Relaxed structures: HfNb2CN2

Films of HfNb2CN2 with (10-10) faces were cut to different thicknesses. Each has the bulk's composition, and bare surfaces. Indices refer to the conventional cell of the ordered crystal (P-3m1). The in-plane lattice was held at the bulk's, and all atoms relaxed.

The (10-10) surface of HfNb2CN2 (P-3m1), 5.5 Å film, relaxed in PBEsol (VASP):
12
Lattice="3.1457 0 0 0 7.6863 0 0 0 17.5435" pbc="T T F"
N 0 6.451 6.67
Nb 0 2.549 6.8
C 1.573 3.77 7.331
Hf 1.573 7.503 7.349
Nb 0 5.059 8.176
N 0 1.279 8.376
N 1.573 6.408 9.168
Nb 1.573 2.628 9.367
Hf 0 0.183 10.194
C 0 3.917 10.212
Nb 1.573 5.137 10.744
N 1.573 1.235 10.873

The (10-10) surface of HfNb2CN2 (P-3m1), 8.2 Å film, relaxed in PBEsol (VASP):
18
Lattice="3.1457 0 0 0 7.6863 0 0 0 20.2696" pbc="T T F"
N 0 6.437 6.733
Nb 0 2.577 6.786
C 1.573 3.809 7.323
Hf 1.573 7.549 7.304
Nb 0 5.039 8.232
N 0 1.269 8.367
N 1.573 6.446 9.18
Nb 1.573 2.621 9.272
Hf 0 0 10.135
C 0 3.843 10.135
Nb 1.573 5.065 10.998
N 1.573 1.24 11.09
N 0 6.417 11.903
Nb 0 2.647 12.038
C 1.573 3.877 12.947
Hf 1.573 0.138 12.966
N 0 1.249 13.537
Nb 0 5.109 13.483

The (10-10) surface of HfNb2CN2 (P-3m1), 10.9 Å film, relaxed in PBEsol (VASP):
24
Lattice="3.1457 0 0 0 7.6863 0 0 0 22.9958" pbc="T T F"
N 0 6.395 6.725
Nb 0 2.572 6.806
C 1.573 3.818 7.334
Hf 1.573 7.508 7.282
N 0 1.257 8.327
Nb 0 5.03 8.259
N 1.573 6.45 9.19
Nb 1.573 2.598 9.3
Hf 0 0.047 10.09
C 0 3.87 10.156
N 1.573 1.235 11.092
Nb 1.573 5.043 11.059
Nb 0 2.643 11.936
N 0 6.452 11.904
C 1.573 3.817 12.84
Hf 1.573 7.639 12.905
Nb 0 5.088 13.696
N 0 1.236 13.805
Nb 1.573 2.656 14.737
N 1.573 6.43 14.668
Hf 0 0.178 15.714
C 0 3.869 15.662
Nb 1.573 5.115 16.19
N 1.573 1.291 16.271
